Ru3Pt3Ag4Cu4 (P-1)

Ru3Pt3Ag4Cu4 was derived from Co3Ag2Cu2 (C2/m; itself made from Ag by substitution) by replacing Co by Pt, then replacing 50% of the Pt by Ru in an ordered pattern.

How was it computed?
The DFT code relaxed the cell in PBEsol, with the DFT code's soft PAW datasets, plane waves to 420 eV, Gaussian smearing of 0.1 eV. A copy was also relaxed with the hybrid HSE06 and the machine-learned potential SevenNet-l3i5.

Computing times, on virtual CPUs of a shared AMD EPYC server
Method | k-points | One run
PBEsol | 7×6×4 | 86 s on 2 CPUs
r2SCAN | 7×6×4 | 73 s on 2 CPUs
HSEsol | 7×6×4 | 3.7 min on 12 CPUs
HSE06 | 7×6×4 | 2.2 min on 16 CPUs
SevenNet-l3i5 | n/a | under 1 s on 1 CPU
One run is the wall time to compute the 14-atom cell from scratch, at fixed geometry with those k-points, plus any analysis of its bands, orbitals and charges, which differs between methods.

HSE06 tends to make a metal's bands too wide and its moments too large, so a GGA is often nearer to measurement. The density of states is a broadened average over interpolated bands, and can be 20% or more from the value at the Fermi level itself.

Where are the atoms?
data_Ru3Pt3Ag4Cu4
_symmetry_space_group_name_H-M 'P-1'
_symmetry_Int_Tables_number 2
_cell_length_a 4.716
_cell_length_b 5.482
_cell_length_c 8.551
_cell_angle_alpha 71.62
_cell_angle_beta 79.96
_cell_angle_gamma 71.78
loop_
_atom_site_label
_atom_site_fract_x
_atom_site_fract_y
_atom_site_fract_z
Ru1 0.4212 0.083 0.6271
Pt1 0.5692 0.4313 0.3597
Pt2 0 0 0.5
Ru2 0 0.5 0.5
Cu1 0.1494 0.3497 0.2255
Cu2 0.1485 0.8527 0.2255
Ag1 0.719 0.2785 0.0745
Ag2 0.2753 0.2172 0.9293

What does the calculation predict?
Formation energy (eV/atom): PBEsol gives 0.130, HSE06 gives 0.127, SevenNet-l3i5 gives 0.117
Volume per atom (Å³): PBEsol gives 14.18, HSE06 gives 14.64, SevenNet-l3i5 gives 15.07
Bulk modulus (GPa): SevenNet-l3i5 gives 151
Density of states within 0.4 eV of E_F (states/eV per atom): PBEsol gives 0.75, HSE06 gives 0.47

It has no band gap in PBEsol. It has none in HSEsol or HSE06 either.

What is known of its stability?
At 0 K, r2SCAN in a DFT program finds no imaginary vibration at the zone centre. In PBEsol it is unstable against its elements.